Relaxed structures: CrPO5

In a sheet of CrPO5, one P atom in 4 was replaced by N, Si or S. All runs used one cell of 28 atoms, in which the atoms and the in-plane lattice relaxed.

A sheet of CrPO5, spin-polarized, relaxed in r2SCAN:
28
Lattice="-5.7901 5.7901 0 -5.7901 -5.7901 0 0 0 18.8271" pbc="T T F"
O -5.79 -2.895 6.5
O -5.79 2.895 6.5
Cr -5.79 -2.895 8.031
Cr -5.79 2.895 8.031
O -6.242 -4.636 8.511
O -4.05 -3.347 8.511
O -7.531 -2.443 8.511
O -5.338 -1.154 8.511
O -6.242 1.154 8.511
O -4.05 2.443 8.511
O -7.531 3.347 8.511
O -5.338 4.636 8.511
P -2.895 -2.895 9.414
P -5.79 0 9.414
P 0 0 9.414
P -2.895 2.895 9.414
O -9.137 -1.741 10.316
O -3.347 -1.741 10.316
O -6.945 -0.452 10.316
O -1.154 -0.452 10.316
O -10.426 0.452 10.316
O -4.636 0.452 10.316
O -8.234 1.741 10.316
O -2.443 1.741 10.316
Cr -8.685 0 10.796
Cr -2.895 0 10.796
O -8.685 0 12.327
O -2.895 0 12.327

A sheet of CrPO5, spin-polarized, relaxed in PBEsol:
28
Lattice="-5.7862 5.7862 0 -5.7862 -5.7862 0 0 0 18.8271" pbc="T T F"
O -5.786 -2.893 6.493
O -5.786 2.893 6.493
Cr -5.786 -2.893 8.03
Cr -5.786 2.893 8.03
O -6.244 -4.627 8.506
O -4.052 -3.351 8.506
O -7.521 -2.435 8.506
O -5.328 -1.159 8.506
O -6.244 1.159 8.506
O -4.052 2.435 8.506
O -7.521 3.351 8.506
O -5.328 4.627 8.506
P -2.893 -2.893 9.414
P -5.786 0 9.414
P 0 0 9.414
P -2.893 2.893 9.414
O -9.137 -1.734 10.321
O -3.351 -1.734 10.321
O -6.945 -0.458 10.321
O -1.159 -0.458 10.321
O -10.414 0.458 10.321
O -4.627 0.458 10.321
O -8.221 1.734 10.321
O -2.435 1.734 10.321
Cr -8.679 0 10.797
Cr -2.893 0 10.797
O -8.679 0 12.334
O -2.893 0 12.334

A sheet of CrPO5, spin-polarized, relaxed in r2SCAN+rVV10:
28
Lattice="-5.7648 5.7648 0 -5.7648 -5.7648 0 0 0 18.8271" pbc="T T F"
O -5.765 -2.882 6.496
O -5.765 2.882 6.496
Cr -5.765 -2.882 8.027
Cr -5.765 2.882 8.027
O -6.229 -4.617 8.51
O -4.03 -3.347 8.51
O -7.499 -2.418 8.51
O -5.3 -1.148 8.51
O -6.229 1.148 8.51
O -4.03 2.418 8.51
O -7.499 3.347 8.51
O -5.3 4.617 8.51
P -2.882 -2.882 9.414
P -5.765 0 9.414
P 0 0 9.414
P -2.882 2.882 9.414
O -9.112 -1.734 10.317
O -3.347 -1.734 10.317
O -6.913 -0.465 10.317
O -1.148 -0.465 10.317
O -10.382 0.465 10.317
O -4.617 0.465 10.317
O -8.183 1.734 10.317
O -2.418 1.734 10.317
Cr -8.647 0 10.8
Cr -2.882 0 10.8
O -8.647 0 12.331
O -2.882 0 12.331

N substituting for P in a sheet of CrPO5, 1 in 4, spin-polarized, relaxed in r2SCAN:
28
Lattice="-5.6857 5.6857 0 -5.6857 -5.6857 0 0 0 18.8271" pbc="T T F"
O -5.74 -2.994 6.532
O -5.632 2.994 6.532
Cr -5.693 -2.936 8.062
Cr -5.678 2.936 8.062
O -3.958 -3.348 8.456
O -7.396 -2.401 8.537
O -5.242 -1.164 8.508
O -6.129 1.164 8.508
O -3.975 2.401 8.537
O -7.413 3.348 8.456
O -6.233 -4.701 8.616
O -5.139 4.701 8.616
P -2.843 -2.843 9.371
P -5.686 0 9.414
N 0 0 9.414
P -2.843 2.843 9.456
O -0.985 -0.547 10.211
O -10.386 0.547 10.211
O -3.284 -1.71 10.29
O -6.849 -0.444 10.319
O -4.522 0.444 10.319
O -8.087 1.71 10.29
O -9.034 -1.728 10.371
O -2.337 1.728 10.371
Cr -8.622 0.007 10.765
Cr -2.749 -0.007 10.765
O -2.692 -0.054 12.295
O -8.68 0.054 12.295

N substituting for P in a sheet of CrPO5, 1 in 4, spin-polarized, relaxed in PBEsol:
28
Lattice="-5.6769 5.6769 0 -5.6769 -5.6769 0 0 0 18.8271" pbc="T T F"
O -5.722 -2.998 6.526
O -5.632 2.998 6.526
Cr -5.681 -2.937 8.061
Cr -5.672 2.937 8.061
O -3.953 -3.355 8.457
O -7.381 -2.391 8.521
O -5.226 -1.169 8.504
O -6.128 1.169 8.504
O -3.973 2.391 8.521
O -7.401 3.355 8.457
O -6.224 -4.688 8.617
O -5.13 4.688 8.617
P -2.838 -2.838 9.38
P -5.677 0 9.414
N 0 0 9.414
P -2.838 2.838 9.447
O -0.989 -0.547 10.21
O -10.365 0.547 10.21
O -3.286 -1.704 10.306
O -6.846 -0.451 10.323
O -4.508 0.451 10.323
O -8.067 1.704 10.306
O -9.032 -1.724 10.37
O -2.322 1.724 10.37
Cr -8.614 0.004 10.766
Cr -2.74 -0.004 10.766
O -8.674 0.045 12.302
O -2.679 -0.045 12.302

N substituting for P in a sheet of CrPO5, 1 in 4, spin-polarized, relaxed in r2SCAN+rVV10:
28
Lattice="-5.66 5.66 0 -5.66 -5.66 0 0 0 18.8271" pbc="T T F"
O -5.722 -2.982 6.528
O -5.598 2.982 6.528
Cr -5.67 -2.924 8.058
Cr -5.65 2.924 8.058
O -3.938 -3.348 8.448
O -7.382 3.348 8.448
O -7.364 -2.377 8.54
O -5.206 -1.158 8.506
O -6.114 1.158 8.506
O -3.956 2.377 8.54
O -6.216 -4.681 8.615
O -5.104 4.681 8.615
P -2.83 -2.83 9.365
P -5.66 0 9.414
N 0 0 9.414
P -2.83 2.83 9.462
O -0.979 -0.556 10.212
O -10.341 0.556 10.212
O -3.283 -1.704 10.287
O -6.818 -0.454 10.322
O -4.502 0.454 10.322
O -8.037 1.704 10.287
O -9.008 -1.722 10.379
O -2.312 1.722 10.379
Cr -8.584 0.01 10.769
Cr -2.736 -0.01 10.769
O -2.678 -0.062 12.299
O -8.642 0.062 12.299

Si substituting for P in a sheet of CrPO5, 1 in 4, spin-polarized, relaxed in r2SCAN:
28
Lattice="-5.8113 5.8113 0 -5.8113 -5.8113 0 0 0 18.8271" pbc="T T F"
O -5.805 -2.876 6.498
O -5.818 2.876 6.498
Cr -5.827 -2.907 8.03
Cr -5.795 2.907 8.03
O -6.231 -4.577 8.46
O -4.065 -3.343 8.523
O -7.565 -2.44 8.497
O -5.368 -1.161 8.516
O -6.254 1.161 8.516
O -4.058 2.44 8.497
O -7.558 3.343 8.523
O -5.392 4.577 8.46
P -2.906 -2.906 9.422
P -5.811 0 9.414
Si 0 0 9.414
P -2.906 2.906 9.405
O -3.371 -1.754 10.33
O -9.154 -1.746 10.304
O -6.972 -0.443 10.311
O -4.65 0.443 10.311
O -2.469 1.746 10.304
O -8.252 1.754 10.33
O -1.235 -0.419 10.367
O -10.388 0.419 10.367
Cr -8.718 0.016 10.797
Cr -2.904 -0.016 10.797
O -8.688 -0.007 12.329
O -2.935 0.007 12.329

Si substituting for P in a sheet of CrPO5, 1 in 4, spin-polarized, relaxed in PBEsol:
28
Lattice="-5.7983 5.7983 0 -5.7983 -5.7983 0 0 0 18.8271" pbc="T T F"
O -5.805 -2.867 6.489
O -5.792 2.867 6.489
Cr -5.817 -2.901 8.028
Cr -5.779 2.901 8.028
O -6.239 -4.565 8.453
O -4.061 -3.348 8.508
O -7.544 -2.419 8.501
O -5.345 -1.163 8.51
O -6.251 1.163 8.51
O -4.052 2.419 8.501
O -7.535 3.348 8.508
O -5.358 4.565 8.453
P -2.899 -2.899 9.413
P -5.798 0 9.414
Si 0 0 9.414
P -2.899 2.899 9.414
O -9.146 -1.737 10.319
O -3.379 -1.746 10.326
O -6.962 -0.453 10.317
O -4.635 0.453 10.317
O -8.218 1.746 10.326
O -2.45 1.737 10.319
O -1.234 -0.441 10.374
O -10.363 0.441 10.374
Cr -8.699 0.019 10.8
Cr -2.897 -0.019 10.8
O -8.665 0.006 12.338
O -2.931 -0.006 12.338

Si substituting for P in a sheet of CrPO5, 1 in 4, spin-polarized, relaxed in r2SCAN+rVV10:
28
Lattice="-5.7747 5.7747 0 -5.7747 -5.7747 0 0 0 18.8271" pbc="T T F"
O -5.769 -2.858 6.492
O -5.781 2.858 6.492
Cr -5.791 -2.89 8.024
Cr -5.759 2.89 8.024
O -6.223 -4.552 8.456
O -4.037 -3.347 8.522
O -7.52 -2.401 8.495
O -5.312 -1.152 8.514
O -6.238 1.152 8.514
O -4.029 2.401 8.495
O -7.512 3.347 8.522
O -5.326 4.552 8.456
P -2.887 -2.887 9.423
P -5.775 0 9.414
Si 0 0 9.414
P -2.887 2.887 9.404
O -9.121 -1.737 10.305
O -3.374 -1.745 10.332
O -6.926 -0.463 10.313
O -4.623 0.463 10.313
O -8.175 1.745 10.332
O -2.428 1.737 10.305
O -1.222 -0.448 10.371
O -10.327 0.448 10.371
Cr -8.664 0.016 10.803
Cr -2.885 -0.016 10.803
O -8.632 -0.006 12.335
O -2.917 0.006 12.335

S substituting for P in a sheet of CrPO5, 1 in 4, spin-polarized, relaxed in r2SCAN:
28
Lattice="-5.8407 5.8407 0 -5.8407 -5.8407 0 0 0 18.8271" pbc="T T F"
O -5.821 -2.927 6.516
O -5.86 2.927 6.516
Cr -5.822 -2.885 8.058
Cr -5.86 2.885 8.058
O -6.297 -4.743 8.542
O -4.093 -3.364 8.545
O -7.587 -2.494 8.51
O -5.376 -1.144 8.507
O -6.305 1.144 8.507
O -4.094 2.494 8.51
O -7.589 3.364 8.545
O -5.385 4.743 8.542
P -2.92 -2.92 9.43
P -5.841 0 9.414
S 0 0 9.414
P -2.92 2.92 9.397
O -9.205 -1.748 10.283
O -3.346 -1.747 10.317
O -6.985 -0.464 10.32
O -1.098 -0.456 10.285
O -10.583 0.456 10.285
O -4.696 0.464 10.32
O -8.335 1.747 10.317
O -2.477 1.748 10.283
Cr -8.725 -0.019 10.769
Cr -2.956 0.019 10.769
O -8.767 -0.019 12.311
O -2.914 0.019 12.311

S substituting for P in a sheet of CrPO5, 1 in 4, spin-polarized, relaxed in PBEsol:
28
Lattice="-5.8372 5.8372 0 -5.8372 -5.8372 0 0 0 18.8271" pbc="T T F"
O -5.819 -2.93 6.513
O -5.855 2.93 6.513
Cr -5.819 -2.884 8.058
Cr -5.856 2.884 8.058
O -6.298 -4.733 8.537
O -4.095 -3.367 8.539
O -7.578 -2.487 8.506
O -5.369 -1.15 8.502
O -6.306 1.15 8.502
O -4.097 2.487 8.506
O -7.579 3.367 8.539
O -5.377 4.733 8.537
P -2.919 -2.919 9.429
P -5.837 0 9.414
S 0 0 9.414
P -2.919 2.919 9.398
O -9.205 -1.742 10.288
O -3.35 -1.74 10.321
O -6.987 -0.469 10.325
O -1.104 -0.46 10.29
O -10.57 0.46 10.29
O -4.687 0.469 10.325
O -8.324 1.74 10.321
O -2.47 1.742 10.288
Cr -8.721 -0.018 10.769
Cr -2.953 0.018 10.769
O -8.767 -0.018 12.315
O -2.907 0.018 12.315

S substituting for P in a sheet of CrPO5, 1 in 4, spin-polarized, relaxed in r2SCAN+rVV10:
28
Lattice="-5.8157 5.8157 0 -5.8157 -5.8157 0 0 0 18.8271" pbc="T T F"
O -5.796 -2.915 6.513
O -5.836 2.915 6.513
Cr -5.796 -2.873 8.054
Cr -5.835 2.873 8.054
O -6.284 -4.723 8.541
O -4.074 -3.365 8.544
O -7.556 -2.469 8.508
O -5.338 -1.138 8.506
O -6.294 1.138 8.506
O -4.075 2.469 8.508
O -7.558 3.365 8.544
O -5.348 4.723 8.541
P -2.908 -2.908 9.431
P -5.816 0 9.414
S 0 0 9.414
P -2.908 2.908 9.396
O -9.181 -1.742 10.283
O -3.347 -1.74 10.319
O -6.954 -0.478 10.321
O -1.093 -0.468 10.286
O -10.539 0.468 10.286
O -4.678 0.478 10.321
O -8.284 1.74 10.319
O -2.451 1.742 10.283
Cr -8.689 -0.02 10.773
Cr -2.943 0.02 10.773
O -8.731 -0.02 12.314
O -2.901 0.02 12.314
